Computed properties of Hf4Nb4Mo (I4/mmm)

Hf4Nb4Mo was built from Ta4Nb4Mo (I4/mmm) by replacing Ta by Hf.

VASP relaxed the cell in r2SCAN, with PBE PAW potentials (Nb_sv, Mo_sv, Hf_pv), a 500 eV cutoff, Gaussian smearing of 0.1 eV. A copy was also relaxed with PBEsol (VASP) and the machine-learned potential PET-OMat-S.

Computing times, on virtual CPUs of a shared Intel Xeon server
Method | k-points | One run
r2SCAN (VASP) | 9×9×9 | not given
r2SCAN (GPAW) | 9×9×9 | 16 min on 8 CPUs
PBEsol (VASP) | 9×9×9 | not given
MS-B86bl (VASP) | 9×9×9 | not given
PET-OMat-S | n/a | under 1 s on 1 CPU
PBEsol+DMFT (w2dynamics) | 12×12×12 | not given
One run is the wall time to compute the 9-atom cell from scratch, at fixed geometry with those k-points, plus any analysis of its bands, orbitals and charges, which differs between methods. DMFT's k-points and times are for primitive cells, which can have fewer atoms, and one run covers its bands and all the iterations of its loop.

The density of states is a broadened average over interpolated bands, and can be 20% or more from the value at the Fermi level itself.

The crystal is tetragonal (I4/mmm). Its primitive cell in JSON:
{"lattice_angstrom": [[0.0, 0.0, -3.3472], [5.1088, -5.1088, -1.6736], [-5.1088, -5.1088, 1.6736]], "species": ["Nb", "Nb", "Nb", "Nb", "Mo", "Hf", "Hf", "Hf", "Hf"], "fractional": [[0.6548, 0.3452, 0.6548], [0.3452, 0.6548, 0.3452], [0.0, 0.6548, 0.6548], [0.0, 0.3452, 0.3452], [0.0, 0.0, 0.0], [0.657, 0.0, 0.3139], [0.343, 0.0, 0.6861], [0.343, 0.3139, 0.0], [0.657, 0.6861, 0.0]]}

At 0 K, PET-OMat-S finds it unstable against strain. In r2SCAN it is unstable against its elements.

Formation energy (eV/atom): r2SCAN gives 0.029, PBEsol gives 0.017, PET-OMat-S gives 0.029
Volume per atom (Å³): r2SCAN gives 19.41, PBEsol gives 18.78, PET-OMat-S gives 19.71
Density of states at E_F (states/eV per atom): r2SCAN gives 1.40, PBEsol gives 1.45

It has no band gap in r2SCAN, and the states at the Fermi level are mainly Nb d and Hf d. Dynamical mean-field theory (PBEsol+DMFT in w2dynamics; U = 3.2 eV and J = 0.53 eV on Mo d; U = 3 eV and J = 0.48 eV on Nb d) describes the paramagnet at 600 K. Such results depend on U and J. The paramagnet is a Fermi liquid. It has a mass enhancement of 1.1 and no large unscreened d moment.